Relaxed structures: PdTl2F6

In PdTl2F6, every Pd atom was replaced by Ni or Pt. Each began in the structure of PdTl2F6, and the atoms and the lattice relaxed within its symmetry.

PdTl2F6 (P-3m1), relaxed in r2SCAN (VASP):
{"group": "P-3m1", "cell": {"a": 5.889, "c": 4.715}, "sites": [["F", "6i", 0.1586, 0.3171, 0.7757], ["Pd", "1a", 0, 0, 0], ["Tl", "2d", "1/3", "2/3", 0.3023]]}

PdTl2F6 (P-3m1), relaxed in PBEsol (Quantum ESPRESSO):
{"group": "P-3m1", "cell": {"a": 5.862, "c": 4.724}, "sites": [["F", "6i", 0.16, 0.32, 0.7768], ["Pd", "1a", 0, 0, 0], ["Tl", "2d", "1/3", "2/3", 0.3001]]}

PdTl2F6 (P-3m1), relaxed in LDA (GPAW):
{"group": "P-3m1", "cell": {"a": 5.724, "c": 4.522}, "sites": [["F", "6i", 0.1622, 0.3244, 0.7712], ["Pd", "1a", 0, 0, 0], ["Tl", "2d", "1/3", "2/3", 0.3014]]}

PdTl2F6 (P-3m1), relaxed in BEEF-vdW (VASP):
{"group": "P-3m1", "cell": {"a": 6.16, "c": 5.104}, "sites": [["F", "6i", 0.1535, 0.307, 0.7874], ["Pd", "1a", 0, 0, 0], ["Tl", "2d", "1/3", "2/3", 0.2848]]}

NiTl2F6 (P-3m1), relaxed in PBEsol (Quantum ESPRESSO):
{"group": "P-3m1", "cell": {"a": 5.653, "c": 4.67}, "sites": [["F", "6i", 0.1533, 0.3066, 0.7848], ["Ni", "1a", 0, 0, 0], ["Tl", "2d", "1/3", "2/3", 0.3125]]}

PtTl2F6 (P-3m1), relaxed in PBEsol (Quantum ESPRESSO):
{"group": "P-3m1", "cell": {"a": 5.925, "c": 4.762}, "sites": [["F", "6i", 0.1602, 0.3205, 0.7793], ["Pt", "1a", 0, 0, 0], ["Tl", "2d", "1/3", "2/3", 0.288]]}

PtTl2F6 (P-3m1), relaxed in LDA (GPAW):
{"group": "P-3m1", "cell": {"a": 5.784, "c": 4.554}, "sites": [["F", "6i", 0.1618, 0.3236, 0.774], ["Pt", "1a", 0, 0, 0], ["Tl", "2d", "1/3", "2/3", 0.2928]]}

PtTl2F6 (P-3m1), relaxed in BEEF-vdW (VASP):
{"group": "P-3m1", "cell": {"a": 6.216, "c": 5.09}, "sites": [["F", "6i", 0.1547, 0.3094, 0.7864], ["Pt", "1a", 0, 0, 0], ["Tl", "2d", "1/3", "2/3", 0.2815]]}

NiTl2F6 (P-3m1), held on the lattice of PdTl2F6, relaxed in r2SCAN (VASP):
{"group": "P-3m1", "cell": {"a": 5.889, "c": 4.714}, "sites": [["F", "6i", 0.1467, 0.2934, 0.7875], ["Ni", "1a", 0, 0, 0], ["Tl", "2d", "1/3", "2/3", 0.3019]]}

NiTl2F6 (P-3m1), held on the lattice of PdTl2F6, relaxed in PBEsol (Quantum ESPRESSO):
{"group": "P-3m1", "cell": {"a": 5.862, "c": 4.723}, "sites": [["F", "6i", 0.1479, 0.2957, 0.7886], ["Ni", "1a", 0, 0, 0], ["Tl", "2d", "1/3", "2/3", 0.2945]]}
